MgPb2S2Se (Imm2)

The starting structure is that of PbS (Fm-3m), with 1/3 of the S replaced by Se and 1/3 of the Pb replaced by Mg in one ordered arrangement.

How was it computed?
PBEsol: plane-wave DFT (VASP), gave the structure
PET-OMat-S: machine-learned potential, relaxed for itself

Computing times, on virtual CPUs of a shared server
Method | k-points | One run
PBEsol (VASP) | 6×6×6 | 3.7 min on 1 CPU
PET-OMat-S | n/a | under 1 s on 1 CPU
One run is the wall time to compute the 6-atom cell from scratch, at fixed geometry with those k-points, plus any analysis of its bands, orbitals and charges, which differs between methods.

A machine-learned potential finds that this structure, once disturbed, distorts and gains at least 8 meV per atom. Spin-orbit coupling is left out of the properties listed below, though the crystal holds Pb. The formation energy's elemental references include the S8 molecule.

Where are the atoms?
Orthorhombic, Imm2 (No. 44), with a = 3.999 Å, b = 5.873 Å, c = 12.305 Å
Mg 2a (0, 0, 0.3413)
S 2b (1/2, 0, 0.4772), 2b (0, 1/2, 0.3315)
Se 2b (1/2, 0, 0.1890)
Pb 2a (0, 0, 0.9956), 2a (0, 0, 0.6654)

Mg has 4 S at 2.61 to 2.94 and 2 Se at 2.74 Å; Pb has 4 S at 2.84 to 3.06 and 2 Se at 2.95 to 3.11 Å.

What does the calculation predict?
Band gap (eV): PBEsol gives 0.59
Formation energy (eV/atom): PBEsol gives −0.776, PET-OMat-S gives −0.762
Volume per atom (Å³): PBEsol gives 24.08, PET-OMat-S gives 25.19
Harmonic-mean electron mass (m_e): PBEsol gives 0.217

In PBEsol the gap is indirect; the valence edge is mainly S p, Pb s and Se p.

What is known of its stability?
At 0 K, PET-OMat-S finds it unstable, with imaginary vibration at the zone centre (down to 126i cm⁻¹).